Relaxed structures: BaSrIrO4

Shear strain was applied to BaSrIrO4 between [110] and [001]. The strain is the decrease of the right angle between them, in hundredths of a radian. Only the atoms relaxed in the strained cells.

BaSrIrO4 (I4mm), +1.5% shear strain between [110] and [001], relaxed in PBEsol (VASP):
{"group": "Cm", "cell": {"a": 5.579, "b": 5.579, "c": 6.985, "beta": 112.68}, "sites": [["Ba", "2a", 0.1483, 0.5, 0.299], ["Ir", "2a", 0.0029, 0, 0.0058], ["O", "2a", 0.1615, 0, 0.3271], ["O", "2a", 0.347, 0.5, 0.6876], ["O", "4b", 0.241, 0.2504, 0.9824], ["Sr", "2a", 0.3584, 0, 0.7157]]}

BaSrIrO4 (I4mm), +3% shear strain between [110] and [001], relaxed in PBEsol (VASP):
{"group": "Cm", "cell": {"a": 5.58, "b": 5.579, "c": 6.947, "beta": 111.95}, "sites": [["Ba", "2a", 0.1471, 0.5, 0.2991], ["Ir", "2a", 0.0029, 0, 0.0058], ["O", "2a", 0.1594, 0, 0.3271], ["O", "2a", 0.3501, 0.5, 0.6875], ["O", "4b", 0.2408, 0.2509, 0.9824], ["Sr", "2a", 0.3589, 0, 0.7157]]}

BaSrIrO4 (I4mm), +4.5% shear strain between [110] and [001], relaxed in PBEsol (VASP):
{"group": "Cm", "cell": {"a": 5.58, "b": 5.579, "c": 6.909, "beta": 111.22}, "sites": [["Ba", "2a", 0.1459, 0.5, 0.2993], ["Ir", "2a", 0.0029, 0, 0.0058], ["O", "2a", 0.1573, 0, 0.3271], ["O", "2a", 0.3533, 0.5, 0.6875], ["O", "4b", 0.2406, 0.2513, 0.9824], ["Sr", "2a", 0.3594, 0, 0.7156]]}
